Relaxed structures: Ta3Ru4Al

In Ta3Ru4Al, one Ta atom in 12 (8-fold site) was replaced by Mn or Nb. All runs used one cell of 32 atoms, in which the atoms and the lattice relaxed.

Ta3Ru4Al (R-3m), relaxed in PBEsol:
{"group": "R-3m", "cell": {"a": 4.367, "c": 21.645}, "sites": [["Al", "3b", 0, 0, 0.5], ["Ru", "6c", 0, 0, 0.1263], ["Ru", "6c", 0, 0, 0.3779], ["Ta", "3a", 0, 0, 0], ["Ta", "6c", 0, 0, 0.2486]]}

Ta3Ru4Al (R-3m), relaxed in r2SCAN+rVV10:
{"group": "R-3m", "cell": {"a": 4.373, "c": 21.695}, "sites": [["Al", "3b", 0, 0, 0.5], ["Ru", "6c", 0, 0, 0.1263], ["Ru", "6c", 0, 0, 0.3781], ["Ta", "3a", 0, 0, 0], ["Ta", "6c", 0, 0, 0.2484]]}

Ta3Ru4Al (R-3m), relaxed in HISS:
{"group": "R-3m", "cell": {"a": 4.354, "c": 21.632}, "sites": [["Al", "3b", 0, 0, 0.5], ["Ru", "6c", 0, 0, 0.1264], ["Ru", "6c", 0, 0, 0.3783], ["Ta", "3a", 0, 0, 0], ["Ta", "6c", 0, 0, 0.2486]]}

Ta3Ru4Al (R-3m), relaxed in HSE06:
{"group": "R-3m", "cell": {"a": 4.364, "c": 21.741}, "sites": [["Al", "3b", 0, 0, 0.5], ["Ru", "6c", 0, 0, 0.1264], ["Ru", "6c", 0, 0, 0.3788], ["Ta", "3a", 0, 0, 0], ["Ta", "6c", 0, 0, 0.2485]]}

Mn substituting for Ta (8-fold site) in Ta3Ru4Al (R-3m), 1 in 12, spin-polarized, relaxed in r2SCAN:
{"group": "R-3m", "cell": {"a": 8.769, "c": 21.602}, "sites": [["Al", "3b", 0, 0, 0.5], ["Al", "9d", 0, 0.5, 0.5], ["Mn", "3a", 0, 0, 0], ["Ru", "6c", 0, 0, 0.1259], ["Ru", "6c", 0, 0, 0.3769], ["Ru", "18h", 0.0017, 0.5009, 0.1258], ["Ru", "18h", 0.0021, 0.501, 0.3763], ["Ta", "6c", 0, 0, 0.2474], ["Ta", "9e", 0, 0.5, 0], ["Ta", "18h", 0.0041, 0.5021, 0.7511]]}

Mn substituting for Ta (8-fold site) in Ta3Ru4Al (R-3m), 1 in 12, spin-polarized, relaxed in PBEsol:
{"group": "R-3m", "cell": {"a": 8.729, "c": 21.491}, "sites": [["Al", "3b", 0, 0, 0.5], ["Al", "9d", 0, 0.5, 0.5], ["Mn", "3a", 0, 0, 0], ["Ru", "6c", 0, 0, 0.1258], ["Ru", "6c", 0, 0, 0.3766], ["Ru", "18h", 0.0017, 0.5008, 0.1257], ["Ru", "18h", 0.0018, 0.5009, 0.3761], ["Ta", "6c", 0, 0, 0.2474], ["Ta", "9e", 0, 0.5, 0], ["Ta", "18h", 0.0052, 0.5026, 0.7507]]}

Mn substituting for Ta (8-fold site) in Ta3Ru4Al (R-3m), 1 in 12, spin-polarized, relaxed in r2SCAN+rVV10:
{"group": "R-3m", "cell": {"a": 8.748, "c": 21.545}, "sites": [["Al", "3b", 0, 0, 0.5], ["Al", "9d", 0, 0.5, 0.5], ["Mn", "3a", 0, 0, 0], ["Ru", "6c", 0, 0, 0.1259], ["Ru", "6c", 0, 0, 0.3768], ["Ru", "18h", 0.0017, 0.5009, 0.1258], ["Ru", "18h", 0.0019, 0.5009, 0.3762], ["Ta", "6c", 0, 0, 0.2475], ["Ta", "9e", 0, 0.5, 0], ["Ta", "18h", 0.0041, 0.5021, 0.7511]]}

Mn substituting for Ta (8-fold site) in Ta3Ru4Al (R-3m), 1 in 12, spin-polarized, relaxed in HISS:
{"group": "R-3m", "cell": {"a": 8.722, "c": 21.472}, "sites": [["Al", "3b", 0, 0, 0.5], ["Al", "9d", 0, 0.5, 0.5], ["Mn", "3a", 0, 0, 0], ["Ru", "6c", 0, 0, 0.1263], ["Ru", "6c", 0, 0, 0.3777], ["Ru", "18h", 0.0009, 0.5004, 0.3763], ["Ru", "18h", 0.0014, 0.5007, 0.126], ["Ta", "6c", 0, 0, 0.2488], ["Ta", "9e", 0, 0.5, 0], ["Ta", "18h", 0.0029, 0.5015, 0.7512]]}

Mn substituting for Ta (8-fold site) in Ta3Ru4Al (R-3m), 1 in 12, spin-polarized, relaxed in HSE06:
{"group": "R-3m", "cell": {"a": 8.744, "c": 21.538}, "sites": [["Al", "3b", 0, 0, 0.5], ["Al", "9d", 0, 0.5, 0.5], ["Mn", "3a", 0, 0, 0], ["Ru", "6c", 0, 0, 0.1262], ["Ru", "6c", 0, 0, 0.3775], ["Ru", "18h", 0.0016, 0.5008, 0.1259], ["Ru", "18h", 0.0016, 0.5008, 0.3763], ["Ta", "6c", 0, 0, 0.2482], ["Ta", "9e", 0, 0.5, 0], ["Ta", "18h", 0.0034, 0.5017, 0.7512]]}

Nb substituting for Ta (8-fold site) in Ta3Ru4Al (R-3m), 1 in 12, relaxed in r2SCAN:
{"group": "R-3m", "cell": {"a": 8.767, "c": 21.766}, "sites": [["Al", "3b", 0, 0, 0.5], ["Al", "9d", 0, 0.5, 0.5], ["Nb", "3a", 0, 0, 0], ["Ru", "6c", 0, 0, 0.1269], ["Ru", "6c", 0, 0, 0.3774], ["Ru", "18h", 0.001, 0.5005, 0.1262], ["Ru", "18h", 0.0032, 0.5016, 0.3784], ["Ta", "6c", 0, 0, 0.2475], ["Ta", "9e", 0, 0.5, 0], ["Ta", "18h", 0.0017, 0.5008, 0.7513]]}

Nb substituting for Ta (8-fold site) in Ta3Ru4Al (R-3m), 1 in 12, relaxed in PBEsol:
{"group": "R-3m", "cell": {"a": 8.734, "c": 21.651}, "sites": [["Al", "3b", 0, 0, 0.5], ["Al", "9d", 0, 0.5, 0.5], ["Nb", "3a", 0, 0, 0], ["Ru", "6c", 0, 0, 0.1266], ["Ru", "6c", 0, 0, 0.3774], ["Ru", "18h", 0.0007, 0.5003, 0.1262], ["Ru", "18h", 0.0024, 0.5012, 0.3781], ["Ta", "6c", 0, 0, 0.2479], ["Ta", "9e", 0, 0.5, 0], ["Ta", "18h", 0.0012, 0.5006, 0.7512]]}

Nb substituting for Ta (8-fold site) in Ta3Ru4Al (R-3m), 1 in 12, relaxed in r2SCAN+rVV10:
{"group": "R-3m", "cell": {"a": 8.748, "c": 21.699}, "sites": [["Al", "3b", 0, 0, 0.5], ["Al", "9d", 0, 0.5, 0.5], ["Nb", "3a", 0, 0, 0], ["Ru", "6c", 0, 0, 0.1269], ["Ru", "6c", 0, 0, 0.3772], ["Ru", "18h", 0.001, 0.5005, 0.1262], ["Ru", "18h", 0.0032, 0.5016, 0.3783], ["Ta", "6c", 0, 0, 0.2475], ["Ta", "9e", 0, 0.5, 0], ["Ta", "18h", 0.0016, 0.5008, 0.7512]]}

Nb substituting for Ta (8-fold site) in Ta3Ru4Al (R-3m), 1 in 12, relaxed in HISS:
{"group": "R-3m", "cell": {"a": 8.713, "c": 21.643}, "sites": [["Al", "3b", 0, 0, 0.5], ["Al", "9d", 0, 0.5, 0.5], ["Nb", "3a", 0, 0, 0], ["Ru", "6c", 0, 0, 0.1273], ["Ru", "6c", 0, 0, 0.3757], ["Ru", "18h", 0.0016, 0.5008, 0.1261], ["Ru", "18h", 0.0047, 0.5024, 0.3792], ["Ta", "6c", 0, 0, 0.2466], ["Ta", "9e", 0, 0.5, 0], ["Ta", "18h", 0.0032, 0.5016, 0.7506]]}

Nb substituting for Ta (8-fold site) in Ta3Ru4Al (R-3m), 1 in 12, relaxed in HSE06:
{"group": "R-3m", "cell": {"a": 8.734, "c": 21.728}, "sites": [["Al", "3b", 0, 0, 0.5], ["Al", "9d", 0, 0.5, 0.5], ["Nb", "3a", 0, 0, 0], ["Ru", "6c", 0, 0, 0.1273], ["Ru", "6c", 0, 0, 0.3755], ["Ru", "18h", 0.002, 0.501, 0.1261], ["Ru", "18h", 0.0051, 0.5026, 0.3794], ["Ta", "6c", 0, 0, 0.2463], ["Ta", "9e", 0, 0.5, 0], ["Ta", "18h", 0.0035, 0.5017, 0.7508]]}
